Relaxed structures: Al4PAs3

In Al4PAs3, one As atom in 12 (site 2 of 3) was replaced by Si, S or Se. All runs used one cell of 32 atoms, in which the atoms and the lattice relaxed.

Al4PAs3 (P3m1), relaxed in vdW-DF3-opt1 (Quantum ESPRESSO):
{"group": "P3m1", "cell": {"a": 3.976, "c": 13.076}, "sites": [["Al", "1a", 0, 0, 0.2487], ["Al", "1a", 0, 0, 0.756], ["Al", "1c", "2/3", "1/3", 0.5021], ["Al", "1c", "2/3", "1/3", 0.9949], ["As", "1a", 0, 0, 0.4374], ["As", "1c", "2/3", "1/3", 0.1838], ["As", "1c", "2/3", "1/3", 0.6908], ["P", "1a", 0, 0, 0.9382]]}

Al4PAs3 (P3m1), relaxed in r2SCAN+D4 (our DFT code):
{"group": "P3m1", "cell": {"a": 3.958, "c": 13.012}, "sites": [["Al", "1a", 0, 0, 0.2444], ["Al", "1a", 0, 0, 0.7512], ["Al", "1c", "2/3", "1/3", 0.0047], ["Al", "1c", "2/3", "1/3", 0.498], ["As", "1a", 0, 0, 0.5626], ["As", "1c", "2/3", "1/3", 0.3094], ["As", "1c", "2/3", "1/3", 0.8159], ["P", "1a", 0, 0, 0.0618]]}

Al4PAs3 (P3m1), relaxed in r2SCAN0 (our DFT code):
{"group": "P3m1", "cell": {"a": 3.955, "c": 13.009}, "sites": [["Al", "1a", 0, 0, 0.2445], ["Al", "1a", 0, 0, 0.7512], ["Al", "1c", "2/3", "1/3", 0.0046], ["Al", "1c", "2/3", "1/3", 0.498], ["As", "1a", 0, 0, 0.5625], ["As", "1c", "2/3", "1/3", 0.3094], ["As", "1c", "2/3", "1/3", 0.8158], ["P", "1a", 0, 0, 0.0619]]}

Si substituting for As (site 2 of 3) in Al4PAs3 (P3m1), 1 in 12, spin-polarized, relaxed in r2SCAN (our DFT code):
{"group": "P3m1", "cell": {"a": 7.924, "c": 13.133}, "sites": [["Al", "1a", 0, 0, 0.2492], ["Al", "1a", 0, 0, 0.7563], ["Al", "1b", "1/3", "2/3", 0.5016], ["Al", "1b", "1/3", "2/3", 0.9964], ["Al", "3d", 0.0011, 0.5006, 0.7568], ["Al", "3d", 0.3301, 0.1651, 0.5046], ["Al", "3d", 0.3339, 0.167, 0.9949], ["Al", "3d", 0.5006, 0.0011, 0.2482], ["As", "1b", "1/3", "2/3", 0.1845], ["As", "1b", "1/3", "2/3", 0.6895], ["As", "3d", 0.3336, 0.1668, 0.1822], ["As", "3d", 0.3347, 0.1674, 0.6916], ["As", "3d", 0.5005, 0.0009, 0.4366], ["P", "1a", 0, 0, 0.9378], ["P", "3d", 0.001, 0.5005, 0.9379], ["Si", "1a", 0, 0, 0.4338]]}

Si substituting for As (site 2 of 3) in Al4PAs3 (P3m1), 1 in 12, spin-polarized, relaxed in PBEsol (our DFT code):
{"group": "P3m1", "cell": {"a": 7.915, "c": 13.114}, "sites": [["Al", "1a", 0, 0, 0.2492], ["Al", "1a", 0, 0, 0.7566], ["Al", "1b", "1/3", "2/3", 0.5013], ["Al", "1b", "1/3", "2/3", 0.9963], ["Al", "3d", 0.0014, 0.5007, 0.7571], ["Al", "3d", 0.3292, 0.1646, 0.5047], ["Al", "3d", 0.334, 0.167, 0.9944], ["Al", "3d", 0.5007, 0.0013, 0.2483], ["As", "1b", "1/3", "2/3", 0.1845], ["As", "1b", "1/3", "2/3", 0.6893], ["As", "3d", 0.3335, 0.1668, 0.1819], ["As", "3d", 0.3349, 0.1674, 0.6918], ["As", "3d", 0.5008, 0.0016, 0.4367], ["P", "1a", 0, 0, 0.9381], ["P", "3d", 0.0012, 0.5006, 0.9381], ["Si", "1a", 0, 0, 0.4337]]}

Si substituting for As (site 2 of 3) in Al4PAs3 (P3m1), 1 in 12, spin-polarized, relaxed in r2SCAN+D4 (our DFT code):
{"group": "P3m1", "cell": {"a": 7.898, "c": 13.093}, "sites": [["Al", "1a", 0, 0, 0.2491], ["Al", "1a", 0, 0, 0.7564], ["Al", "1b", "1/3", "2/3", 0.5016], ["Al", "1b", "1/3", "2/3", 0.9964], ["Al", "3d", 0.0012, 0.5006, 0.7568], ["Al", "3d", 0.3301, 0.1651, 0.5047], ["Al", "3d", 0.3339, 0.167, 0.9948], ["Al", "3d", 0.5006, 0.0012, 0.2483], ["As", "1b", "1/3", "2/3", 0.1845], ["As", "1b", "1/3", "2/3", 0.6895], ["As", "3d", 0.3337, 0.1668, 0.1822], ["As", "3d", 0.3347, 0.1674, 0.6916], ["As", "3d", 0.5005, 0.001, 0.4366], ["P", "1a", 0, 0, 0.9379], ["P", "3d", 0.001, 0.5005, 0.938], ["Si", "1a", 0, 0, 0.4337]]}

Si substituting for As (site 2 of 3) in Al4PAs3 (P3m1), 1 in 12, spin-polarized, relaxed in r2SCAN0 (VASP):
{"group": "P3m1", "cell": {"a": 7.876, "c": 13.055}, "sites": [["Al", "1a", 0, 0, 0.2485], ["Al", "1a", 0, 0, 0.7563], ["Al", "1b", "1/3", "2/3", 0.502], ["Al", "1b", "1/3", "2/3", 0.9964], ["Al", "3d", 0.001, 0.5005, 0.7568], ["Al", "3d", 0.3304, 0.1652, 0.505], ["Al", "3d", 0.3339, 0.1669, 0.995], ["Al", "3d", 0.5006, 0.0012, 0.2479], ["As", "1b", "1/3", "2/3", 0.1845], ["As", "1b", "1/3", "2/3", 0.6897], ["As", "3d", 0.3337, 0.1669, 0.1823], ["As", "3d", 0.3347, 0.1673, 0.6918], ["As", "3d", 0.5004, 0.0008, 0.4365], ["P", "1a", 0, 0, 0.9379], ["P", "3d", 0.001, 0.5005, 0.938], ["Si", "1a", 0, 0, 0.4332]]}

Si substituting for As (site 2 of 3) in Al4PAs3 (P3m1), 1 in 12, spin-polarized, relaxed in HSE06 (VASP):
{"group": "P3m1", "cell": {"a": 7.917, "c": 13.121}, "sites": [["Al", "1a", 0, 0, 0.2492], ["Al", "1a", 0, 0, 0.7566], ["Al", "1b", "1/3", "2/3", 0.5017], ["Al", "1b", "1/3", "2/3", 0.9962], ["Al", "3d", 0.0011, 0.5006, 0.757], ["Al", "3d", 0.3295, 0.1647, 0.5048], ["Al", "3d", 0.3339, 0.167, 0.9946], ["Al", "3d", 0.5006, 0.0012, 0.2481], ["As", "1b", "1/3", "2/3", 0.1844], ["As", "1b", "1/3", "2/3", 0.6896], ["As", "3d", 0.3335, 0.1668, 0.1821], ["As", "3d", 0.3347, 0.1674, 0.6918], ["As", "3d", 0.5006, 0.0012, 0.4366], ["P", "1a", 0, 0, 0.9379], ["P", "3d", 0.001, 0.5005, 0.938], ["Si", "1a", 0, 0, 0.4335]]}

S substituting for As (site 2 of 3) in Al4PAs3 (P3m1), 1 in 12, relaxed in r2SCAN (our DFT code):
{"group": "P3m1", "cell": {"a": 7.944, "c": 12.967}, "sites": [["Al", "1a", 0, 0, 0.2493], ["Al", "1a", 0, 0, 0.7566], ["Al", "1b", "1/3", "2/3", 0.5045], ["Al", "1b", "1/3", "2/3", 0.9924], ["Al", "3d", 0.002, 0.501, 0.2478], ["Al", "3d", 0.3334, 0.1667, 0.9951], ["Al", "3d", 0.3363, 0.1682, 0.5013], ["Al", "3d", 0.5005, 0.001, 0.7552], ["As", "1b", "1/3", "2/3", 0.1827], ["As", "1b", "1/3", "2/3", 0.6926], ["As", "3d", 0.0024, 0.5012, 0.437], ["As", "3d", 0.3316, 0.1658, 0.6895], ["As", "3d", 0.3327, 0.1664, 0.1865], ["P", "1a", 0, 0, 0.9392], ["P", "3d", 0.5005, 0.0011, 0.9385], ["S", "1a", 0, 0, 0.438]]}

S substituting for As (site 2 of 3) in Al4PAs3 (P3m1), 1 in 12, relaxed in PBEsol (our DFT code):
{"group": "P3m1", "cell": {"a": 7.941, "c": 12.932}, "sites": [["Al", "1a", 0, 0, 0.2497], ["Al", "1a", 0, 0, 0.7572], ["Al", "1b", "1/3", "2/3", 0.5052], ["Al", "1b", "1/3", "2/3", 0.9909], ["Al", "3d", 0.0026, 0.5013, 0.2474], ["Al", "3d", 0.3335, 0.1667, 0.9948], ["Al", "3d", 0.3355, 0.1678, 0.5009], ["Al", "3d", 0.5008, 0.0015, 0.7554], ["As", "1b", "1/3", "2/3", 0.1816], ["As", "1b", "1/3", "2/3", 0.6937], ["As", "3d", 0.0029, 0.5015, 0.437], ["As", "3d", 0.3312, 0.1656, 0.6897], ["As", "3d", 0.3327, 0.1664, 0.1865], ["P", "1a", 0, 0, 0.9399], ["P", "3d", 0.5008, 0.0015, 0.9388], ["S", "1a", 0, 0, 0.4383]]}

S substituting for As (site 2 of 3) in Al4PAs3 (P3m1), 1 in 12, relaxed in r2SCAN+D4 (our DFT code):
{"group": "P3m1", "cell": {"a": 7.919, "c": 12.917}, "sites": [["Al", "1a", 0, 0, 0.2495], ["Al", "1a", 0, 0, 0.7567], ["Al", "1b", "1/3", "2/3", 0.5047], ["Al", "1b", "1/3", "2/3", 0.992], ["Al", "3d", 0.0023, 0.5011, 0.2477], ["Al", "3d", 0.3334, 0.1667, 0.9951], ["Al", "3d", 0.3361, 0.168, 0.501], ["Al", "3d", 0.5006, 0.0012, 0.7552], ["As", "1b", "1/3", "2/3", 0.1823], ["As", "1b", "1/3", "2/3", 0.6928], ["As", "3d", 0.0027, 0.5014, 0.437], ["As", "3d", 0.3314, 0.1657, 0.6895], ["As", "3d", 0.3327, 0.1663, 0.1867], ["P", "1a", 0, 0, 0.9395], ["P", "3d", 0.5006, 0.0013, 0.9386], ["S", "1a", 0, 0, 0.438]]}

Se substituting for As (site 2 of 3) in Al4PAs3 (P3m1), 1 in 12, relaxed in r2SCAN (our DFT code):
{"group": "P3m1", "cell": {"a": 7.965, "c": 13.007}, "sites": [["Al", "1a", 0, 0, 0.2413], ["Al", "1a", 0, 0, 0.7567], ["Al", "1b", "1/3", "2/3", 0.5051], ["Al", "1b", "1/3", "2/3", 0.9927], ["Al", "3d", 0.0016, 0.5008, 0.2471], ["Al", "3d", 0.3343, 0.1671, 0.9937], ["Al", "3d", 0.3462, 0.1731, 0.5043], ["Al", "3d", 0.5001, 0.0003, 0.7565], ["As", "1b", "1/3", "2/3", 0.1832], ["As", "1b", "1/3", "2/3", 0.6928], ["As", "3d", 0.0029, 0.5015, 0.4367], ["As", "3d", 0.3329, 0.1664, 0.6915], ["As", "3d", 0.335, 0.1675, 0.1845], ["P", "1a", 0, 0, 0.9392], ["P", "3d", 0.5002, 0.0004, 0.9388], ["Se", "1a", 0, 0, 0.4378]]}

Se substituting for As (site 2 of 3) in Al4PAs3 (P3m1), 1 in 12, relaxed in PBEsol (our DFT code):
{"group": "P3m1", "cell": {"a": 7.966, "c": 12.967}, "sites": [["Al", "1a", 0, 0, 0.2417], ["Al", "1a", 0, 0, 0.757], ["Al", "1b", "1/3", "2/3", 0.5055], ["Al", "1b", "1/3", "2/3", 0.9918], ["Al", "3d", 0.0018, 0.5009, 0.2466], ["Al", "3d", 0.334, 0.167, 0.9932], ["Al", "3d", 0.3462, 0.1731, 0.5041], ["Al", "3d", 0.5002, 0.0004, 0.7567], ["As", "1b", "1/3", "2/3", 0.1825], ["As", "1b", "1/3", "2/3", 0.6937], ["As", "3d", 0.0036, 0.5018, 0.4365], ["As", "3d", 0.3328, 0.1664, 0.6919], ["As", "3d", 0.335, 0.1675, 0.1844], ["P", "1a", 0, 0, 0.9396], ["P", "3d", 0.5003, 0.0006, 0.9393], ["Se", "1a", 0, 0, 0.4383]]}

Se substituting for As (site 2 of 3) in Al4PAs3 (P3m1), 1 in 12, relaxed in vdW-DF3-opt1 (Quantum ESPRESSO):
{"group": "P3m1", "cell": {"a": 7.982, "c": 13.017}, "sites": [["Al", "1a", 0, 0, 0.2416], ["Al", "1a", 0, 0, 0.757], ["Al", "1b", "1/3", "2/3", 0.5055], ["Al", "1b", "1/3", "2/3", 0.992], ["Al", "3d", 0.0017, 0.5009, 0.2468], ["Al", "3d", 0.334, 0.167, 0.9933], ["Al", "3d", 0.3459, 0.1729, 0.5042], ["Al", "3d", 0.5002, 0.0003, 0.7568], ["As", "1b", "1/3", "2/3", 0.1824], ["As", "1b", "1/3", "2/3", 0.6936], ["As", "3d", 0.0036, 0.5018, 0.4366], ["As", "3d", 0.3329, 0.1664, 0.6919], ["As", "3d", 0.3352, 0.1676, 0.1842], ["P", "1a", 0, 0, 0.9394], ["P", "3d", 0.5003, 0.0006, 0.9391], ["Se", "1a", 0, 0, 0.4381]]}

Se substituting for As (site 2 of 3) in Al4PAs3 (P3m1), 1 in 12, relaxed in r2SCAN+D4 (our DFT code):
{"group": "P3m1", "cell": {"a": 7.94, "c": 12.96}, "sites": [["Al", "1a", 0, 0, 0.2415], ["Al", "1a", 0, 0, 0.7567], ["Al", "1b", "1/3", "2/3", 0.5051], ["Al", "1b", "1/3", "2/3", 0.9927], ["Al", "3d", 0.0016, 0.5008, 0.247], ["Al", "3d", 0.3339, 0.167, 0.9936], ["Al", "3d", 0.3462, 0.1731, 0.5043], ["Al", "3d", 0.5001, 0.0001, 0.7565], ["As", "1b", "1/3", "2/3", 0.1831], ["As", "1b", "1/3", "2/3", 0.6928], ["As", "3d", 0.003, 0.5015, 0.4366], ["As", "3d", 0.3329, 0.1664, 0.6915], ["As", "3d", 0.3348, 0.1674, 0.1845], ["P", "1a", 0, 0, 0.9392], ["P", "3d", 0.5001, 0.0003, 0.939], ["Se", "1a", 0, 0, 0.4379]]}
